Relaxed structures: SnSb2Te4

Sheets with different numbers of (0001) layers were taken from layered SnSb2Te4, stacked as in the bulk. Each sheet stands free in vacuum, and its atoms and in-plane lattice relaxed.

A sheet of SnSb2Te4 (R-3m), 1 layer, relaxed in rVV10:
7
Lattice="4.4014 0 0 -2.2007 3.8117 0 0 0 24.2228" pbc="T T F"
Te 0 0 6.459
Sb 2.201 1.271 8.141
Te 0 2.541 10.172
Sn 0 0 12.111
Te 2.201 1.271 14.051
Sb 0 2.541 16.082
Te 0 0 17.764

A sheet of SnSb2Te4 (R-3m), 2 layers, relaxed in rVV10:
14
Lattice="4.4197 0 0 -2.2098 3.8276 0 0 0 38.2065" pbc="T T F"
Te 0 0 6.454
Sb 2.21 1.276 8.123
Te 0 2.552 10.153
Sn 0 0 12.074
Te 2.21 1.276 14.016
Sb 0 2.552 16.028
Te 0 0 17.723
Te 2.21 1.276 20.483
Sb 0 2.552 22.178
Te 0 0 24.191
Sn 2.21 1.276 26.132
Te 0 2.552 28.054
Sb 0 0 30.083
Te 2.21 1.276 31.753
